Crystal record: Sn2Si7C (R3m)

The starting structure is that of Si (Fd-3m), with 1/5 of the Si replaced by Sn and 1/10 of the Si replaced by C in one ordered arrangement.

Method
r2SCAN: meta-GGA DFT (VASP), gave the structure
PET-OMat-S: machine-learned potential, relaxed for itself

Computing times, on virtual CPUs of a shared Intel Xeon server
Method | k-points | One run
r2SCAN (VASP) | 9×9×9 | 3.5 min on 4 CPUs
TASK (VASP) | 9×9×9 | 8.1 min on 2 CPUs
revTPSS (VASP) | 9×9×9 | 8.5 min on 2 CPUs
HSE06 (VASP) | 8×8×8 | 41 min on 16 CPUs
PET-OMat-S | n/a | under 1 s on 1 CPU
One run is the wall time to compute the 10-atom cell from scratch, at fixed geometry with those k-points, plus any analysis of its bands, orbitals and charges, which differs between methods. HSE06 (VASP) takes its exact exchange from every second k-point along each axis.

The formation energy's elemental references include diamond-cubic C. The density of states is a broadened average over interpolated bands, and can be 20% or more from the value at the Fermi level itself.

Structure
The crystal is trigonal (R3m). Its primitive cell in extended XYZ format, in Å:
10
Lattice="-3.8633 0 0 1.9316 -3.3457 0 1.9316 1.1152 15.9196" pbc="T T T"
C 0 -2.23 3.788
Si 0 0 14.668
Si 1.932 -1.115 10.218
Si 0 -2.23 10.987
Si 0 0 7.087
Si -1.932 -1.115 7.857
Si -1.932 -1.115 1.079
Si 0 -2.23 1.888
Sn 0 -2.23 13.575
Sn 0 0 4.471

Stability
At 0 K, PET-OMat-S finds no imaginary vibration in a supercell of 40 atoms. In r2SCAN it is unstable against its elements.

Properties
Method | Formation energy (eV/atom) | Volume per atom (Å³) | Bulk modulus (GPa) | Density of states at E_F (states/eV per atom)
r2SCAN | 0.234 | 20.58 | n/a | 0.10
PET-OMat-S | 0.231 | 20.90 | 79 | n/a

It has no band gap in r2SCAN. It has none in HSE06 either.